Tetragonal In7NP6 from first principles

This crystal was derived from Ga7NAs6 (I-4m2; itself made from GaAs by substitution) by replacing As by P, then replacing Ga by In.

How was it computed?
The geometry is from HSE06 (our DFT code, 420 eV cutoff) under symmetry constraints. Single-point runs followed with G0W0@PBEsol (VASP). Values from r2SCAN (our DFT code) follow a separate relaxation.

Computing times, on virtual CPUs of a shared AMD EPYC server
Method | k-points | One run
HSE06 (our DFT code) | 4×4×4 | 2.3 min on 4 CPUs
r2SCAN (our DFT code) | 6×6×6 | 2.1 min on 1 CPU
TASK (VASP) | 6×6×6 | not given
r2SCAN+rVV10 (our DFT code) | 6×6×6 | 83 s on 2 CPUs
DD-r2SCANH (VASP) | 4×4×4 | not given
G0W0@PBEsol (VASP) | 3×3×3 | not given
One run is the wall time to compute the 14-atom cell from scratch, at fixed geometry with those k-points, plus any analysis of its bands, orbitals and charges, which differs between methods. One run of DD-r2SCANH (VASP) leaves out the run for its permittivity. Semilocal runs correct the energies, forces and stresses of HSE06 (our DFT code) for a coarse k-mesh, and a single run's time leaves them out.

The G0W0@PBEsol gap is rough, as its basis and k-mesh aren't fully converged. The formation energy's elemental references include orthorhombic P. The HSE06 k-mesh is coarse, which can put its gap about 0.05 eV off.

What does the calculation predict?
Method | Band gap (eV) | Formation energy (eV/atom) | Volume per atom (Å³) | Harmonic-mean electron mass (m_e)
HSE06 | 0.91 | −0.211 | 23.94 | n/a
G0W0@PBEsol | 0.61 | n/a | n/a | n/a
r2SCAN | 0.57 | −0.272 | 24.03 | 0.061

In HSE06 the gap is direct. LDA in the program VASP disagrees on the band gap, giving 0.06 eV. Local-orbital LDA in the program CP2K disagrees on the band gap, giving 0.13 eV.

What is known of its stability?
At 0 K, HSE06 finds no imaginary vibration at the zone centre.

Where are the atoms?
The crystal is tetragonal (I-4m2). Its primitive cell in POSCAR format:
In7NP6
1.0
0 -4.0902 0
-4.0902 0 0
2.0451 -2.0451 -20.0351
N In P
1 7 6
Direct
0.75 0.75 0.5
0.6504 0.3496 0.6992
0.0752 0.9248 0.8496
0.5 0.5 0
0.9248 0.0752 0.1504
0.3496 0.6504 0.3008
0.7751 0.2249 0.4498
0.2249 0.7751 0.5502
0.0376 0.4624 0.9248
0.4624 0.0376 0.0752
0.8872 0.6128 0.2255
0.3123 0.1877 0.3753
0.1877 0.3123 0.6247
0.6128 0.8872 0.7745